Relaxed structures: KScMnCl6

In KScMnCl6, every K atom was replaced by Na, Rb, Ag or Cs. Each began in the structure of KScMnCl6, and the atoms and the lattice relaxed within its symmetry.

KScMnCl6 (P312), spin-polarized, relaxed in HSE06:
{"group": "P312", "cell": {"a": 6.576, "c": 6.969}, "sites": [["Cl", "6l", 0.3749, 0.006, 0.7054], ["K", "1a", 0, 0, 0], ["Mn", "1d", "1/3", "2/3", 0.5], ["Sc", "1f", "2/3", "1/3", 0.5]]}

KScMnCl6 (P312), spin-polarized, relaxed in PBEsol:
{"group": "P312", "cell": {"a": 6.455, "c": 6.892}, "sites": [["Cl", "6l", 0.3718, 0.0024, 0.7064], ["K", "1a", 0, 0, 0], ["Mn", "1d", "1/3", "2/3", 0.5], ["Sc", "1f", "2/3", "1/3", 0.5]]}

KScMnCl6 (P312), spin-polarized, relaxed in r2SCAN:
{"group": "P312", "cell": {"a": 6.534, "c": 6.879}, "sites": [["Cl", "6l", 0.372, 0.0043, 0.7082], ["K", "1a", 0, 0, 0], ["Mn", "1d", "1/3", "2/3", 0.5], ["Sc", "1f", "2/3", "1/3", 0.5]]}

KScMnCl6 (P312), spin-polarized, relaxed in r2SCAN+rVV10:
{"group": "P312", "cell": {"a": 6.511, "c": 6.673}, "sites": [["Cl", "6l", 0.3734, 0.0038, 0.715], ["K", "1a", 0, 0, 0], ["Mn", "1d", "1/3", "2/3", 0.5], ["Sc", "1f", "2/3", "1/3", 0.5]]}

KScMnCl6 (P312), spin-polarized, relaxed in revPBE0:
{"group": "P312", "cell": {"a": 6.653, "c": 7.15}, "sites": [["Cl", "6l", 0.3773, 0.007, 0.7011], ["K", "1a", 0, 0, 0], ["Mn", "1d", "1/3", "2/3", 0.5], ["Sc", "1f", "2/3", "1/3", 0.5]]}

NaScMnCl6 (P312), spin-polarized, relaxed in PBEsol:
{"group": "P312", "cell": {"a": 6.383, "c": 6.153}, "sites": [["Cl", "6l", 0.3616, 0.0023, 0.7295], ["Mn", "1d", "1/3", "2/3", 0.5], ["Na", "1a", 0, 0, 0], ["Sc", "1f", "2/3", "1/3", 0.5]]}

NaScMnCl6 (P312), spin-polarized, relaxed in r2SCAN:
{"group": "P312", "cell": {"a": 6.45, "c": 6.138}, "sites": [["Cl", "6l", 0.3602, 0.0042, 0.7312], ["Mn", "1d", "1/3", "2/3", 0.5], ["Na", "1a", 0, 0, 0], ["Sc", "1f", "2/3", "1/3", 0.5]]}

NaScMnCl6 (P312), spin-polarized, relaxed in r2SCAN+rVV10:
{"group": "P312", "cell": {"a": 6.411, "c": 6.021}, "sites": [["Cl", "6l", 0.3589, 0.0037, 0.7355], ["Mn", "1d", "1/3", "2/3", 0.5], ["Na", "1a", 0, 0, 0], ["Sc", "1f", "2/3", "1/3", 0.5]]}

NaScMnCl6 (P312), spin-polarized, relaxed in revPBE0:
{"group": "P312", "cell": {"a": 6.563, "c": 6.441}, "sites": [["Cl", "6l", 0.3653, 0.0069, 0.7211], ["Mn", "1d", "1/3", "2/3", 0.5], ["Na", "1a", 0, 0, 0], ["Sc", "1f", "2/3", "1/3", 0.5]]}

RbScMnCl6 (P312), spin-polarized, relaxed in PBEsol:
{"group": "P312", "cell": {"a": 6.472, "c": 7.263}, "sites": [["Cl", "6l", 0.3741, 0.0024, 0.6963], ["Mn", "1d", "1/3", "2/3", 0.5], ["Rb", "1a", 0, 0, 0], ["Sc", "1f", "2/3", "1/3", 0.5]]}

RbScMnCl6 (P312), spin-polarized, relaxed in r2SCAN:
{"group": "P312", "cell": {"a": 6.542, "c": 7.326}, "sites": [["Cl", "6l", 0.3735, 0.0043, 0.6958], ["Mn", "1d", "1/3", "2/3", 0.5], ["Rb", "1a", 0, 0, 0], ["Sc", "1f", "2/3", "1/3", 0.5]]}

RbScMnCl6 (P312), spin-polarized, relaxed in r2SCAN+rVV10:
{"group": "P312", "cell": {"a": 6.507, "c": 7.165}, "sites": [["Cl", "6l", 0.3736, 0.0038, 0.7005], ["Mn", "1d", "1/3", "2/3", 0.5], ["Rb", "1a", 0, 0, 0], ["Sc", "1f", "2/3", "1/3", 0.5]]}

RbScMnCl6 (P312), spin-polarized, relaxed in revPBE0:
{"group": "P312", "cell": {"a": 6.679, "c": 7.498}, "sites": [["Cl", "6l", 0.3808, 0.0071, 0.6924], ["Mn", "1d", "1/3", "2/3", 0.5], ["Rb", "1a", 0, 0, 0], ["Sc", "1f", "2/3", "1/3", 0.5]]}

AgScMnCl6 (P312), spin-polarized, relaxed in PBEsol:
{"group": "P312", "cell": {"a": 6.315, "c": 5.905}, "sites": [["Ag", "1a", 0, 0, 0], ["Cl", "6l", 0.3537, 0.0017, 0.7387], ["Mn", "1d", "1/3", "2/3", 0.5], ["Sc", "1f", "2/3", "1/3", 0.5]]}

AgScMnCl6 (P312), spin-polarized, relaxed in r2SCAN:
{"group": "P312", "cell": {"a": 6.415, "c": 5.993}, "sites": [["Ag", "1a", 0, 0, 0], ["Cl", "6l", 0.3564, 0.0038, 0.7366], ["Mn", "1d", "1/3", "2/3", 0.5], ["Sc", "1f", "2/3", "1/3", 0.5]]}

AgScMnCl6 (P312), spin-polarized, relaxed in r2SCAN+rVV10:
{"group": "P312", "cell": {"a": 6.379, "c": 5.911}, "sites": [["Ag", "1a", 0, 0, 0], ["Cl", "6l", 0.3559, 0.0033, 0.7398], ["Mn", "1d", "1/3", "2/3", 0.5], ["Sc", "1f", "2/3", "1/3", 0.5]]}

AgScMnCl6 (P312), spin-polarized, relaxed in revPBE0:
{"group": "P312", "cell": {"a": 6.535, "c": 6.25}, "sites": [["Ag", "1a", 0, 0, 0], ["Cl", "6l", 0.3614, 0.0066, 0.7271], ["Mn", "1d", "1/3", "2/3", 0.5], ["Sc", "1f", "2/3", "1/3", 0.5]]}

CsScMnCl6 (P312), spin-polarized, relaxed in r2SCAN+rVV10:
{"group": "P312", "cell": {"a": 6.497, "c": 7.742}, "sites": [["Cl", "6l", 0.3724, 0.0038, 0.6856], ["Cs", "1a", 0, 0, 0], ["Mn", "1d", "1/3", "2/3", 0.5], ["Sc", "1f", "2/3", "1/3", 0.5]]}

CsScMnCl6 (P312), spin-polarized, relaxed in revPBE0:
{"group": "P312", "cell": {"a": 6.704, "c": 7.939}, "sites": [["Cl", "6l", 0.3841, 0.0071, 0.6822], ["Cs", "1a", 0, 0, 0], ["Mn", "1d", "1/3", "2/3", 0.5], ["Sc", "1f", "2/3", "1/3", 0.5]]}

AgScMnCl6 (P312), held on the lattice of KScMnCl6, spin-polarized, relaxed in HSE06:
{"group": "P312", "cell": {"a": 6.576, "c": 6.971}, "sites": [["Ag", "1a", 0, 0, 0], ["Cl", "6l", 0.3624, 0.0072, 0.705], ["Mn", "1d", "1/3", "2/3", 0.5], ["Sc", "1f", "2/3", "1/3", 0.5]]}

AgScMnCl6 (P312), held on the lattice of KScMnCl6, spin-polarized, relaxed in PBEsol:
{"group": "P312", "cell": {"a": 6.455, "c": 6.892}, "sites": [["Ag", "1a", 0, 0, 0], ["Cl", "6l", 0.3549, 0.0036, 0.7064], ["Mn", "1d", "1/3", "2/3", 0.5], ["Sc", "1f", "2/3", "1/3", 0.5]]}

AgScMnCl6 (P312), held on the lattice of KScMnCl6, spin-polarized, relaxed in r2SCAN:
{"group": "P312", "cell": {"a": 6.534, "c": 6.877}, "sites": [["Ag", "1a", 0, 0, 0], ["Cl", "6l", 0.3575, 0.0057, 0.7086], ["Mn", "1d", "1/3", "2/3", 0.5], ["Sc", "1f", "2/3", "1/3", 0.5]]}

AgScMnCl6 (P312), held on the lattice of KScMnCl6, spin-polarized, relaxed in r2SCAN+rVV10:
{"group": "P312", "cell": {"a": 6.511, "c": 6.675}, "sites": [["Ag", "1a", 0, 0, 0], ["Cl", "6l", 0.3563, 0.0054, 0.7149], ["Mn", "1d", "1/3", "2/3", 0.5], ["Sc", "1f", "2/3", "1/3", 0.5]]}

AgScMnCl6 (P312), held on the lattice of KScMnCl6, spin-polarized, relaxed in revPBE0:
{"group": "P312", "cell": {"a": 6.654, "c": 7.148}, "sites": [["Ag", "1a", 0, 0, 0], ["Cl", "6l", 0.3667, 0.0081, 0.7008], ["Mn", "1d", "1/3", "2/3", 0.5], ["Sc", "1f", "2/3", "1/3", 0.5]]}
